Trigonal BaNiSe2O8 from first principles

The starting structure is a calculated one from the Alexandria database (agm004873973).

VASP relaxed the cell in r2SCAN, with PBE PAW potentials (O, Ni, Se, Ba_sv_GW), a 520 eV cutoff, Gaussian smearing of 0.02 eV. That geometry also served for the hybrid HSE06 (VASP). A copy was also relaxed with PBEsol (VASP).

Computing times, on virtual CPUs of a shared Intel Xeon server
Method | k-points | One run
r2SCAN (VASP) | 5×5×5 | not given
PBEsol (VASP) | 5×5×5 | not given
MS0 (VASP) | 5×5×5 | not given
LAK (VASP) | 5×5×5 | not given
PBE0 (VASP) | 3×3×3 | not given
HSE06 (VASP) | 3×3×3 | not given
PBEsol+DMFT (w2dynamics) | 8×8×8 | 14 min on 8 CPUs
One run is the wall time to compute the 12-atom cell from scratch, at fixed geometry with those k-points, plus any analysis of its bands, orbitals and charges, which differs between methods. DMFT's k-points and times are for primitive cells, which can have fewer atoms, and one run covers its bands and all the iterations of its loop.

Optical values are for the mean permittivity over polarisations, from direct transitions, broadened by 0.1 eV or more, and lack excitons, local fields and phonons. They have a k-mesh of their own (8×8×8), which can leave them a few per cent off. For HSE06 they come from the transitions of r2SCAN, all moved by the difference between the direct gaps, which can jump by a few tenths of an eV where that gap changes its k-point or its bands. The onset of absorption is not the band gap. In tests on known crystals, it was typically 23% too low in PBEsol and 8% too low in r2SCAN, but 9% too high with the hybrid HSE06. Where d or f shells are partly filled, semilocal DFT can put their empty levels several eV too low, or make an insulator a metal, and the spectrum is then far off. In tests on transparent crystals, the index at 589 nm was typically 11% too high in PBEsol and 6% too high in r2SCAN, and 3 or 4% off with the hybrid HSE06. The spins were started parallel, and another order may lie lower. A review of the runs doubts the onset of strong absorption (10 per μm) and reflectance at 589 nm from PBE0 (VASP) and HSE06 (VASP), as the result may have an error that comes from the set-up or the analysis.

The crystal is trigonal (R-3). Its primitive cell in extended XYZ format, in Å:
12
Lattice="2.4989 4.3282 0 -2.4989 4.3282 0 0 -2.8854 7.5174" pbc="T T T"
O 0 5.771 0.444
O 0 0 7.073
O -0.751 4.357 2.544
O 0.751 1.414 4.974
O 1.649 2.8 2.544
O -1.649 2.971 4.974
O -0.899 1.5 2.544
O 0.899 4.271 4.974
Ni 0 2.885 3.759
Se 0 5.771 2.107
Se 0 0 5.411
Ba 0 0 0

Ni has 6 O at 2.05 Å; Se has 4 O at 1.66 Å.

At 0 K, the machine-learned potential SevenNet-0 finds no imaginary vibration in a supercell of 48 atoms.

Band gap (eV): r2SCAN gives 3.11, HSE06 gives 4.97, PBEsol gives 1.49
Formation energy (eV/atom): r2SCAN gives −1.383, PBEsol gives −1.220
Spin moment per atom (μB): r2SCAN gives 0.17, HSE06 gives 0.17, PBEsol gives 0.17
Volume per atom (Å³): r2SCAN gives 13.55, PBEsol gives 13.33
Onset of strong absorption (10 per μm), in eV: r2SCAN gives 4.48, HSE06 gives 7.01, PBEsol gives 3.15
Reflectance at 589 nm (%): r2SCAN gives 10.4, HSE06 gives 7.7, PBEsol gives 13.9

In r2SCAN the valence edge is mainly Ni d. The Bethe-Salpeter method HSE06+BSE in the program VASP has no result, as it failed a test of convergence. Dynamical mean-field theory (PBEsol+DMFT in w2dynamics; U = 8.9 eV and J = 0.93 eV on Ni d; a static U of 8 eV on O p and 3 eV on Se p) describes the paramagnet at 600 K. Such results depend on U and J, and a gap is typically 0.6 eV off. The paramagnet is an insulator, whose states are 66% Ni d just below the gap and 2% just above. It has a gap of about 4.2 eV and unscreened d moments of up to 1.9 μB.